Crystal record: K4ThO4 (C2/m)

The starting structure is a calculated one from the Alexandria database (agm006032767).

HSE06: hybrid DFT, gave the structure
r2SCAN: meta-GGA DFT, relaxed for itself
SevenNet-0: machine-learned potential, relaxed for itself
r2SCAN+D3(BJ): meta-GGA DFT, at the HSE06 geometry

Computing times, on virtual CPUs of a shared Intel Xeon server
Method | k-points | One run
HSE06 | 7×7×7 | 82 s on 8 CPUs
r2SCAN | 7×7×7 | 92 s on 2 CPUs
r2SCAN+D3(BJ) | 7×7×7 | 1.8 min on 1 CPU
HSEsol+SOC | 4×4×4 | 2.6 min on 6 CPUs
SevenNet-0 | n/a | under 1 s on 1 CPU
One run is the wall time to compute the 9-atom cell from scratch, at fixed geometry with those k-points, plus any analysis of its bands, orbitals and charges, which differs between methods.

Spin-orbit coupling is left out of the properties listed below, though the crystal holds Th.

The crystal is monoclinic (C2/m). Its primitive cell in fractional coordinates:
a, b, c = 3.751, 6.704, 8.245 Å; α, β, γ = 82.39°, 76.85°, 106.24°
O 0.0758 0.8963 0.7447
O 0.9242 0.1037 0.2553
O 0.6612 0.2289 0.9065
O 0.3388 0.7711 0.0935
K 0.6137 0.4053 0.1779
K 0.3863 0.5947 0.8221
K 0.2275 0.8545 0.3996
K 0.7725 0.1455 0.6004
Th 0 0 0

Th has 6 O at 2.28 to 2.41 Å.

At 0 K, PBEsol in a DFT program finds no imaginary vibration at the zone centre.

Property | Method and value
Band gap (eV) | HSE06 gives 2.53, r2SCAN gives 1.71, r2SCAN+D3(BJ) gives 1.65
Formation energy (eV/atom) | HSE06 gives −2.065, r2SCAN gives −2.239, SevenNet-0 gives −2.118
Volume per atom (Å³) | HSE06 gives 21.06, r2SCAN gives 20.88, SevenNet-0 gives 21.90
Bulk modulus (GPa) | SevenNet-0 gives 29
Harmonic-mean electron mass (m_e) | r2SCAN gives 0.738, r2SCAN+D3(BJ) gives 0.742
Shear modulus (GPa) | SevenNet-0 gives 17
Debye temperature from elasticity (K) | SevenNet-0 gives 248

In HSE06 the gap is indirect.